Relaxed structures: MgSnN2

In MgSnN2 at 12 GPa, every Sn atom was replaced by Si, Ti or Pb. Each began in the structure of MgSnN2, and the atoms and the lattice relaxed at 12 GPa within its symmetry.

MgSiN2 (P3m1), at 12 GPa, relaxed in PBEsol (VASP):
{"group": "P3m1", "cell": {"a": 3.019, "c": 5.158}, "sites": [["Mg", "1a", 0, 0, 0.9921], ["N", "1a", 0, 0, 0.3957], ["N", "1b", "1/3", "2/3", 0.8387], ["Si", "1b", "1/3", "2/3", 0.5236]]}

MgTiN2 (P3m1), at 12 GPa, relaxed in PBEsol (VASP):
{"group": "P3m1", "cell": {"a": 3.437, "c": 4.181}, "sites": [["Mg", "1a", 0, 0, 0.9414], ["N", "1a", 0, 0, 0.4306], ["N", "1b", "1/3", "2/3", 0.9139], ["Ti", "1b", "1/3", "2/3", 0.4642]]}

MgPbN2 (P3m1), at 12 GPa, relaxed in PBEsol (VASP):
{"group": "P3m1", "cell": {"a": 3.417, "c": 5.506}, "sites": [["Mg", "1a", 0, 0, 0.9846], ["N", "1a", 0, 0, 0.3543], ["N", "1b", "1/3", "2/3", 0.8937], ["Pb", "1b", "1/3", "2/3", 0.5174]]}
